Relaxed structures: MnWN2

In MnWN2, every N atom was replaced by C or P. Each began in the structure of MnWN2, and the atoms and the lattice relaxed within its symmetry.

MnWN2 (P63/mmc), spin-polarized, relaxed in LDA (our DFT code):
{"group": "P6_3/mmc", "cell": {"a": 2.81, "c": 10.448}, "sites": [["Mn", "2a", 0, 0, 0], ["N", "4f", "1/3", "2/3", 0.1205], ["W", "2b", 0, 0, 0.25]]}

MnWN2 (P63/mmc), spin-polarized, relaxed in r2SCAN (our DFT code) (doubtful):
{"group": "P6_3/mmc", "cell": {"a": 2.924, "c": 11.185}, "sites": [["Mn", "2a", 0, 0, 0], ["N", "4f", "1/3", "2/3", 0.1345], ["W", "2b", 0, 0, 0.25]]}

MnWC2 (P63/mmc), relaxed in LDA (our DFT code):
{"group": "P6_3/mmc", "cell": {"a": 2.798, "c": 10.6}, "sites": [["C", "4f", "1/3", "2/3", 0.1161], ["Mn", "2a", 0, 0, 0], ["W", "2b", 0, 0, 0.25]]}

MnWC2 (P63/mmc), relaxed in r2SCAN (our DFT code) (doubtful: a missing or small moment may come from starting with too little spin, or none):
{"group": "P6_3/mmc", "cell": {"a": 2.834, "c": 10.689}, "sites": [["C", "4f", "1/3", "2/3", 0.1167], ["Mn", "2a", 0, 0, 0], ["W", "2b", 0, 0, 0.25]]}

MnWP2 (P63/mmc), spin-polarized, relaxed in LDA (our DFT code):
{"group": "P6_3/mmc", "cell": {"a": 3.188, "c": 11.679}, "sites": [["Mn", "2a", 0, 0, 0], ["P", "4f", "1/3", "2/3", 0.1137], ["W", "2b", 0, 0, 0.25]]}

MnWP2 (P63/mmc), spin-polarized, relaxed in r2SCAN (our DFT code) (doubtful):
{"group": "P6_3/mmc", "cell": {"a": 3.252, "c": 12.093}, "sites": [["Mn", "2a", 0, 0, 0], ["P", "4f", "1/3", "2/3", 0.1189], ["W", "2b", 0, 0, 0.25]]}

MnWC2 (P63/mmc), held on the lattice of MnWN2, spin-polarized, relaxed in PBEsol (VASP):
{"group": "P6_3/mmc", "cell": {"a": 2.835, "c": 10.604}, "sites": [["C", "4f", "1/3", "2/3", 0.1162], ["Mn", "2a", 0, 0, 0], ["W", "2b", 0, 0, 0.25]]}

MnWC2 (P63/mmc), held on the lattice of MnWN2, spin-polarized, relaxed in LDA (our DFT code) (doubtful):
{"group": "P6_3/mmc", "cell": {"a": 2.81, "c": 10.448}, "sites": [["C", "4f", "1/3", "2/3", 0.1159], ["Mn", "2a", 0, 0, 0], ["W", "2b", 0, 0, 0.25]]}

MnWC2 (P63/mmc), held on the lattice of MnWN2, spin-polarized, relaxed in r2SCAN (our DFT code) (doubtful):
{"group": "P6_3/mmc", "cell": {"a": 2.924, "c": 11.185}, "sites": [["C", "4f", "1/3", "2/3", 0.1227], ["Mn", "2a", 0, 0, 0], ["W", "2b", 0, 0, 0.25]]}
